Computed properties of Pb3Ge11 (R3m)

This crystal was modelled from Sn3Ge11 (R3m; itself made from Ge by substitution) by replacing Sn by Pb.

How was it computed?
The DFT code relaxed the cell in r2SCAN, with the DFT code's soft PAW datasets, plane waves to 500 eV, Gaussian smearing of 0.1 eV. A copy was also relaxed with PBEsol.

Computing times, on virtual CPUs of a shared AMD EPYC server
Method | k-points | One run
r2SCAN | 9×9×9 | 2.8 min on 4 CPUs
PBEsol | 9×9×9 | 3.8 min on 2 CPUs
HSE06 | 5×5×5 | 65 s on 12 CPUs
One run is the wall time to compute the 14-atom cell from scratch, at fixed geometry with those k-points, plus any analysis of its bands, orbitals and charges, which differs between methods.

For the thermal conductivity, force constants were fitted to randomly displaced supercells, with k-meshes of their own, for the phonons' Boltzmann equation with three-phonon, four-phonon and isotope scattering. The crystal is perfect, ordered and at its 0 K volume, and conduction and scattering by electrons are left out. With r2SCAN or PBEsol, half of about 90 measured crystals came within a fifth and nine in ten within a factor of 2, not counting the softest and most anharmonic, for which no value is given. Where a gap was too narrow for Born charges, long-range dipole forces are left out, which in tests changed a value by up to about 10%. A random alloy can conduct several times less than an ordered one, and tens of times less if its masses differ widely. A learned potential lacks long-range dipole forces, and is typically 10 to 25% from DFT.

Where are the atoms?
The crystal is trigonal (R3m). Its primitive cell in extended XYZ format, in Å:
14
Lattice="2.1021 3.6409 0 -2.1021 3.6409 0 0 -2.4273 24.3441" pbc="T T T"
Ge 0 0 0.086
Ge 0 0 23.671
Ge 0 0 21.219
Ge 0 2.427 17.4
Ge 0 4.855 16.64
Ge 0 4.855 14.186
Ge 0 0 10.383
Ge 0 2.427 6.547
Ge 0 4.855 5.794
Ge 0 4.855 3.318
Ge 0 0 2.559
Pb 0 2.427 20.138
Pb 0 0 13.091
Pb 0 2.427 9.291

What is known of its stability?
At 0 K, r2SCAN finds no imaginary vibration at the zone centre, though the machine-learned potential PET-OMAD-S finds a vibration that is very soft or unstable. In r2SCAN it is unstable against its elements.

What does the calculation predict?
Property | r2SCAN | PBEsol
Formation energy (eV/atom) | 0.163 | 0.177
Volume per atom (Å³) | 26.62 | 26.49
Mean lattice thermal conductivity at 300 K (W/(m K)) | 9.6 | 5.4
Bulk modulus (GPa) | n/a | 53

It has no band gap in r2SCAN, and the states at the Fermi level are mainly Ge p and Pb p.